Monoclinic W5Ti3 from first principles

This crystal was built from W5Mo3 (Pm; itself made from W by substitution) by replacing Mo by Ti.

Structure relaxed by r2SCAN in our DFT code. Relaxed separately: PBEsol (our DFT code).

Computing times, on virtual CPUs of a shared AMD EPYC server
Method | k-points | One run
r2SCAN (our DFT code) | 7×7×7 | 2.3 min on 1 CPU
PBEsol (our DFT code) | 7×7×7 | 82 s on 1 CPU
TPSS (VASP) | 7×7×7 | not given
HSEsol (our DFT code) | 6×6×6 | 1.9 min on 4 CPUs
HSE06 (our DFT code) | 6×6×6 | 97 s on 4 CPUs
PBEsol+DMFT (w2dynamics) | 8×8×8 | not given
One run is the wall time to compute the 8-atom cell from scratch, at fixed geometry with those k-points, plus any analysis of its bands, orbitals and charges, which differs between methods. DMFT's k-points and times are for primitive cells, which can have fewer atoms, and one run covers its bands and all the iterations of its loop.

The resistivity is only the part that phonons cause in a perfect, ordered crystal, by the Boltzmann equation with harmonic phonons and no thermal expansion. In tests, half of 74 compounds measured 1.1 to 2 times r2SCAN's value, or 1.2 to 2.1 times PBEsol's, in part from their defects. A quarter measured more, carbides often several times as much, and a few about a third less than was computed. Spin-orbit coupling is left out, and can matter with W: in tests with Ta, W, Re, Ir and Pt, leaving it out put the resistivity 4 to 36% low. With a mean free path under about 3 nm a real metal's resistivity begins to saturate. That is left out, and may be why PBEsol puts titanium's and vanadium's about 25% high. Vanadium's is 60% high in r2SCAN, which makes its coupling too strong. The mean over directions is the inverse of the mean conductivity, and is near a polycrystal's value.

The crystal is monoclinic, Pm (No. 6), with a = 5.045 Å, b = 5.089 Å, c = 5.045 Å, β = 90.0°. Its sites are Ti 1b (0.007, 1/2, 0.747), 1a (0.748, 0, 0.498), 1b (0.501, 1/2, 0.504); W 1b (0.002, 1/2, 0.240), 2c (0.499, 0.249, 0.006), 1a (0.245, 0, 0.501), 1a (0.998, 0, 0.998).

At 0 K, r2SCAN finds no imaginary vibration in a supercell of 64 atoms. In r2SCAN it is unstable against its elements.

Method | Formation energy (eV/atom) | Volume per atom (Å³) | Resistivity from phonons at 300 K (mean over directions), in μΩ cm | Bulk modulus (GPa)
r2SCAN | 0.067 | 16.19 | 108.4 | n/a
PBEsol | 0.047 | 15.89 | 103.2 | 233

It has no band gap in r2SCAN, and the states at the Fermi level are mainly W d and Ti d. It has none in HSEsol or HSE06 either. Dynamical mean-field theory (PBEsol+DMFT in w2dynamics; U = 3.7 eV and J = 0.57 eV on Ti d) describes the paramagnet at 600 K. Such results depend on U and J. The paramagnet is a Fermi liquid. It has a mass enhancement of 1.1 and no large unscreened d moment.